Relaxed structures: Sn3GeO4

In Sn3GeO4, every Sn atom was replaced by Mg or Cu. Each began in the structure of Sn3GeO4, and the atoms and the lattice relaxed within its symmetry.

Sn3GeO4 (Cm), unstable to distortion according to a learned potential, relaxed in rev-vdW-DF2 (VASP):
{"group": "Cm", "cell": {"a": 5.024, "b": 4.623, "c": 11.835, "beta": 91.32}, "sites": [["Ge", "2a", 0.4566, 0.5, 0.4948], ["O", "2a", 0.0112, 0, 0.3313], ["O", "2a", 0.0777, 0.5, 0.4558], ["O", "2a", 0.4526, 0, 0.9464], ["O", "2a", 0.4848, 0.5, 0.8181], ["Sn", "2a", 0.0327, 0, 0.9989], ["Sn", "2a", 0.0776, 0.5, 0.2748], ["Sn", "2a", 0.4069, 0, 0.763]]}

Cu3GeO4 (Cm), held on the lattice of Sn3GeO4, relaxed in rev-vdW-DF2 (VASP):
{"group": "Cm", "cell": {"a": 5.024, "b": 4.622, "c": 11.835, "beta": 91.33}, "sites": [["Cu", "2a", 0.3635, 0, 0.9211], ["Cu", "2a", 0.4688, 0, 0.2028], ["Cu", "2a", 0.4772, 0.5, 0.055], ["Ge", "2a", 0.4662, 0.5, 0.3761], ["O", "2a", 0.0518, 0, 0.2176], ["O", "2a", 0.0891, 0.5, 0.3596], ["O", "2a", 0.0897, 0.5, 0.0528], ["O", "2a", 0.4937, 0.5, 0.8981]]}
